Relaxed structures: Sc2Ge2Te5

In Sc2Ge2Te5, one Ge atom in 8 was replaced by Al or Ga. All runs used one cell of 36 atoms, in which the atoms and the lattice relaxed.

Al substituting for Ge in Sc2Ge2Te5 (P-3m1), 1 in 8, spin-polarized, relaxed in rev-vdW-DF2 (VASP):
{"group": "P3m1", "cell": {"a": 8.31, "c": 17.08}, "sites": [["Al", "1a", 0, 0, 0.8961], ["Ge", "1c", "2/3", "1/3", 0.0953], ["Ge", "3d", 0.1671, 0.3342, 0.1026], ["Ge", "3d", 0.5008, 0.0016, 0.8991], ["Sc", "1b", "1/3", "2/3", 0.315], ["Sc", "1b", "1/3", "2/3", 0.6857], ["Sc", "3d", 0.3325, 0.1662, 0.6827], ["Sc", "3d", 0.3335, 0.1667, 0.3175], ["Te", "1a", 0, 0, 0.2061], ["Te", "1a", 0, 0, 0.593], ["Te", "1b", "1/3", "2/3", 0.0006], ["Te", "1c", "2/3", "1/3", 0.4066], ["Te", "1c", "2/3", "1/3", 0.7943], ["Te", "3d", 0.0024, 0.5012, 0.5952], ["Te", "3d", 0.1631, 0.3263, 0.7956], ["Te", "3d", 0.1673, 0.3346, 0.4056], ["Te", "3d", 0.328, 0.164, 0.9986], ["Te", "3d", 0.5012, 0.0025, 0.2056]]}

Ga substituting for Ge in Sc2Ge2Te5 (P-3m1), 1 in 8, relaxed in rev-vdW-DF2 (VASP):
{"group": "P3m1", "cell": {"a": 8.313, "c": 17.1}, "sites": [["Ga", "1a", 0, 0, 0.8962], ["Ge", "1c", "2/3", "1/3", 0.0969], ["Ge", "3d", 0.1667, 0.3335, 0.1024], ["Ge", "3d", 0.5001, 0.0002, 0.8984], ["Sc", "1b", "1/3", "2/3", 0.3159], ["Sc", "1b", "1/3", "2/3", 0.6833], ["Sc", "3d", 0.3326, 0.1663, 0.6829], ["Sc", "3d", 0.334, 0.167, 0.3174], ["Te", "1a", 0, 0, 0.2062], ["Te", "1a", 0, 0, 0.5935], ["Te", "1b", "1/3", "2/3", 0.0004], ["Te", "1c", "2/3", "1/3", 0.4068], ["Te", "1c", "2/3", "1/3", 0.7945], ["Te", "3d", 0.1667, 0.3334, 0.4058], ["Te", "3d", 0.1676, 0.3353, 0.7929], ["Te", "3d", 0.3354, 0.1677, 0.0011], ["Te", "3d", 0.5001, 0.0003, 0.2071], ["Te", "3d", 0.5004, 0.0009, 0.5942]]}
